Orthorhombic MnGaBO4 from first principles

The starting structure is that of CaAlBO4 (Ccc2), with Ca replaced by Mn, and Al replaced by Ga.

VASP relaxed the atoms and the lattice in PBE+U, with PBE PAW potentials (B, O, Mn_pv, Ga_d), a 520 eV cutoff, Gaussian smearing of 0.05 eV, U = 3.9 eV on Mn d and 3×3×4 k-points along the computed cell's own vectors. r2SCAN was run once at that geometry, with no U, from the same starting spins. The spins are collinear and spin–orbit coupling is left out, so no moment has an orbital part. An atom's moment is the part within a sphere round it, so the atoms' moments needn't add up to the cell's. In a test, such moments on V to Ni lay typically 0.2 to 0.4 μB from measured ordered moments. In a test, a search of spin orders like the one below ended with antiparallel spins for three in four known antiferromagnets, and with parallel ones for seven in eight ferromagnets.

Computing times, on virtual CPUs of a shared server
Method | k-points | Work | Runs | Total CPU time
PBE+U (VASP) | 3×3×4 | 1 cell of 28 atoms, relaxed | 6 | 3.5 h
r2SCAN (VASP) | 3×3×4 | 1 cell of 28 atoms, fixed geometry | 1 | 65 min
A total includes any relaxation, mostly from another method's geometry, and further runs for band edges, spin states, other properties or references, whose cells and meshes can differ.

The PBE+U formation energy is against the pure elements, each relaxed by the same method but with no U on Mn. It includes the fitted corrections of Wang et al. (2021) that the Materials Project uses: −0.687 eV for each O and −1.668 eV for each Mn. In a test on known compounds, such values lay typically 0.05 eV per atom from measured enthalpies, and over 0.18 in one case of ten. It doesn't show whether the crystal is stable against other compounds.

Property | Method and value
Net spin moment of the 28-atom cell | PBE+U gives 0.00 μB, r2SCAN gives 0.00 μB
Formation energy | PBE+U gives −2.414 eV/atom
Volume | PBE+U gives 12.72 Å³ per atom

In PBE+U the state given has antiparallel spins that cancel, and a gap at the computed k-points. Its spins started with sizes of 5 μB on Mn. The crystal was first relaxed from a start with parallel spins, and two other patterns of signs were then tried at that geometry. The lower lay 5 meV per atom of Mn below the first state, so it was relaxed in its turn and is the one given. The first had parallel spins, with a net moment of 20.00 μB for this cell. So small a difference leaves the true order open. The relaxation kept the symmetry of the atoms and their starting spins. Any distortions of under 0.02 Å were then averaged out.

The crystal is orthorhombic (Ccc2). Its 28-atom cell in JSON:
{"lattice_angstrom": [[4.0833, -7.4921, 0.0], [4.0833, 7.4921, 0.0], [0.0, 0.0, 5.8219]], "species": ["B", "B", "B", "B", "O", "O", "O", "O", "O", "O", "O", "O", "O", "O", "O", "O", "O", "O", "O", "O", "Mn", "Mn", "Mn", "Mn", "Ga", "Ga", "Ga", "Ga"], "fractional": [[0.8493, 0.6378, 0.526], [0.3622, 0.1507, 0.026], [0.6378, 0.8493, 0.026], [0.1507, 0.3622, 0.526], [0.5316, 0.7949, 0.226], [0.1838, 0.7421, 0.0048], [0.566, 0.8321, 0.8055], [0.434, 0.1679, 0.8055], [0.8321, 0.566, 0.3055], [0.1679, 0.434, 0.3055], [0.2579, 0.8162, 0.5048], [0.0761, 0.1758, 0.5603], [0.7949, 0.5316, 0.726], [0.8162, 0.2579, 0.0048], [0.9239, 0.8242, 0.5603], [0.7421, 0.1838, 0.5048], [0.1758, 0.0761, 0.0603], [0.4684, 0.2051, 0.226], [0.2051, 0.4684, 0.726], [0.8242, 0.9239, 0.0603], [0.0465, 0.2238, 0.9844], [0.2238, 0.0465, 0.4844], [0.9535, 0.7762, 0.9844], [0.7762, 0.9535, 0.4844], [0.7258, 0.3086, 0.2593], [0.2742, 0.6914, 0.2593], [0.3086, 0.7258, 0.7593], [0.6914, 0.2742, 0.7593]]}

Spin moments in μB, in the same order of atoms:
PBE+U: 0.00 0.00 0.00 0.00 −0.01 −0.01 −0.01 0.01 −0.01 0.01 0.01 0.01 −0.01 0.01 −0.01 −0.01 0.01 0.01 0.01 −0.01 4.65 4.65 −4.65 −4.65 0.00 0.00 0.00 0.00
r2SCAN: 0.00 0.00 0.00 0.00 −0.02 −0.02 −0.02 0.02 −0.02 0.02 0.02 0.02 −0.02 0.02 −0.02 −0.02 0.02 0.02 0.02 −0.02 4.58 4.58 −4.58 −4.58 0.00 0.00 0.00 0.00